Relaxed structures: LaYRh6Sn4

In LaYRh6Sn4, every Sn atom was replaced by Al or Ga. Each began in the structure of LaYRh6Sn4, and the atoms and the lattice relaxed within its symmetry.

LaYRh6Al4 (P6/mmm), held on the lattice of LaYRh6Sn4, relaxed in PBE (VASP):
{"group": "P6/mmm", "cell": {"a": 5.824, "c": 8.222}, "sites": [["Al", "2c", "1/3", "2/3", 0], ["Al", "2d", "1/3", "2/3", 0.5], ["La", "1b", 0, 0, 0.5], ["Rh", "6i", 0, 0.5, 0.2482], ["Y", "1a", 0, 0, 0]]}
